Computed properties of ZrCuAg (P4/nmm)

ZrCuAg was derived from ZrPdAg (P4/nmm) by replacing Pd by Cu.

How was it computed?
The DFT code relaxed the cell in r2SCAN, with the DFT code's soft PAW datasets, plane waves to 500 eV, Gaussian smearing of 0.1 eV. A copy was also relaxed with the hybrid HSE06.

Computing times, on virtual CPUs of a shared AMD EPYC server
Method | k-points | One run
r2SCAN | 10×10×4 | 44 s on 1 CPU
r2SCAN+SOC | 10×10×4 | 1.8 min on 1 CPU
HSE06 | 8×8×3 | 68 s on 2 CPUs
One run is the wall time to compute the 6-atom cell from scratch, at fixed geometry with those k-points, plus any analysis of its bands, orbitals and charges, which differs between methods.

The plasma energy is the unscreened one, from the bands' slopes on the Fermi surface, which was sampled on a fine grid of its own, and not on the k-mesh. It is not the plasmon's energy, which is shifted by transitions between bands. Among metals that have been measured, Drude fits to optical data mostly come within 10% of such values for simple and noble metals. They are up to about 40% lower for transition metals and their compounds, and lower still for strongly correlated ones. The mean over directions is a root mean square. The resistivity is only the part that phonons cause in a perfect, ordered crystal, by the Boltzmann equation with harmonic phonons and no thermal expansion. In tests, half of 74 compounds measured 1.1 to 2 times r2SCAN's value, or 1.2 to 2.1 times PBEsol's, in part from their defects. A quarter measured more, carbides often several times as much, and a few about a third less than was computed. The mean over directions is the inverse of the mean conductivity, and is near a polycrystal's value. HSE06 tends to make a metal's bands too wide and its moments too large, so a GGA is often nearer to measurement.

Where are the atoms?
The crystal is tetragonal (P4/nmm). Its primitive cell in fractional coordinates:
a, b, c = 3.316, 3.316, 9.462 Å; α, β, γ = 90°, 90°, 90°
Zr 0.5 0 0.107
Zr 0 0.5 0.893
Cu 0.5 0 0.7284
Cu 0 0.5 0.2716
Ag 0.5 0 0.4176
Ag 0 0.5 0.5824

What is known of its stability?
At 0 K, r2SCAN finds no imaginary vibration in a supercell of 192 atoms.

What does the calculation predict?
Formation energy (eV/atom): r2SCAN gives −0.034, HSE06 gives −0.036
Volume per atom (Å³): r2SCAN gives 17.34, HSE06 gives 17.64
Resistivity from phonons at 300 K (mean over directions), in μΩ cm: r2SCAN gives 29.0
Drude plasma energy (mean over directions), in eV: r2SCAN gives 3.99

It has no band gap in r2SCAN. It has none in HSE06 either.